Relaxed structures: PtPdNi2Si4

In PtPdNi2Si4, every Ni atom was replaced by Co or Ir. Each began in the structure of PtPdNi2Si4, and the atoms and the lattice relaxed within its symmetry.

PtPdNi2Si4 (Pm), relaxed in PBE:
{"group": "Pm", "cell": {"a": 5.379, "b": 3.469, "c": 5.9, "beta": 90.42}, "sites": [["Ni", "1a", 0.0064, 0, 0.81], ["Ni", "1b", 0.9939, 0.5, 0.1902], ["Pd", "1a", 0.5031, 0, 0.6969], ["Pt", "1b", 0.4979, 0.5, 0.3028], ["Si", "1a", 0.1616, 0, 0.419], ["Si", "1a", 0.7011, 0, 0.0797], ["Si", "1b", 0.2961, 0.5, 0.9198], ["Si", "1b", 0.8399, 0.5, 0.5816]]}

PtPdIr2Si4 (Pm), held on the lattice of PtPdNi2Si4, relaxed in PBE:
{"group": "Pm", "cell": {"a": 5.379, "b": 3.469, "c": 5.9, "beta": 90.42}, "sites": [["Ir", "1a", 0.006, 0, 0.8048], ["Ir", "1b", 0.9952, 0.5, 0.198], ["Pd", "1a", 0.5062, 0, 0.6938], ["Pt", "1b", 0.4948, 0.5, 0.3029], ["Si", "1a", 0.1641, 0, 0.4238], ["Si", "1a", 0.6877, 0, 0.0803], ["Si", "1b", 0.31, 0.5, 0.9174], ["Si", "1b", 0.8359, 0.5, 0.5791]]}
